Relaxed structures: HfMoN2

Films of HfMoN2 with (11-20) faces were cut to different thicknesses. Each has the bulk's composition, and bare surfaces. The in-plane lattice was held at the bulk's, and all atoms relaxed.

The (11-20) surface of HfMoN2 (P-6m2), 4.4 Å film, relaxed in r2SCAN (VASP):
12
Lattice="5.7949 0 0 0 5.1058 0 0 0 15.928" pbc="T T F"
Hf 0 2.697 6.481
N 1.516 4.148 6.628
N 4.279 4.148 6.628
Mo 2.897 2.652 6.69
Mo 2.897 0.062 7.964
N 1.429 1.673 7.964
N 4.366 1.673 7.964
Hf 0 5.042 7.964
Mo 2.897 2.652 9.238
N 1.516 4.148 9.3
N 4.279 4.148 9.3
Hf 0 2.697 9.447

The (11-20) surface of HfMoN2 (P-6m2), 5.9 Å film, relaxed in r2SCAN (VASP):
16
Lattice="5.7949 0 0 0 5.1058 0 0 0 17.392" pbc="T T F"
Hf 0 2.679 6.416
N 1.499 4.133 6.65
N 4.295 4.133 6.65
Mo 2.897 2.684 6.696
N 1.473 1.698 7.92
N 4.322 1.698 7.92
Hf 0 5.088 7.895
Mo 2.897 0.011 7.963
Mo 2.897 2.564 9.429
Hf 0 2.536 9.497
N 1.473 4.251 9.472
N 4.322 4.251 9.472
Mo 2.897 0.131 10.696
N 1.499 1.58 10.742
N 4.295 1.58 10.742
Hf 0 0.126 10.976

The (11-20) surface of HfMoN2 (P-6m2), 7.3 Å film, relaxed in r2SCAN (VASP):
20
Lattice="5.7949 0 0 0 5.1058 0 0 0 18.856" pbc="T T F"
Hf 0 2.694 6.402
N 1.516 4.122 6.639
N 4.279 4.122 6.639
Mo 2.897 2.659 6.679
Hf 0 5.085 7.857
Mo 2.897 0.029 7.968
N 1.505 1.693 7.953
N 4.289 1.693 7.953
Mo 2.897 2.53 9.428
Hf 0 2.565 9.428
N 1.508 4.287 9.428
N 4.286 4.287 9.428
Mo 2.897 0.029 10.888
N 1.505 1.693 10.903
N 4.289 1.693 10.903
Hf 0 5.085 10.999
Mo 2.897 2.659 12.177
N 1.516 4.122 12.217
N 4.279 4.122 12.217
Hf 0 2.694 12.454

The (11-20) surface of HfMoN2 (P-6m2), 8.8 Å film, relaxed in r2SCAN (VASP):
24
Lattice="5.7949 0 0 0 5.1058 0 0 0 20.32" pbc="T T F"
Hf 0 2.692 6.386
N 1.513 4.125 6.629
N 4.282 4.125 6.629
Mo 2.897 2.659 6.683
Hf 0 5.093 7.832
Mo 2.897 0.031 7.952
N 1.516 1.698 7.953
N 4.279 1.698 7.953
Hf 0 2.542 9.412
N 1.521 4.267 9.432
N 4.274 4.267 9.432
Mo 2.897 2.543 9.453
N 1.521 1.714 10.888
N 4.274 1.714 10.888
Hf 0 5.095 10.908
Mo 2.897 5.096 10.867
Mo 2.897 2.584 12.368
N 1.516 4.251 12.367
N 4.279 4.251 12.367
Hf 0 2.54 12.488
Mo 2.897 0.106 13.637
N 1.513 1.572 13.691
N 4.282 1.572 13.691
Hf 0 0.14 13.933
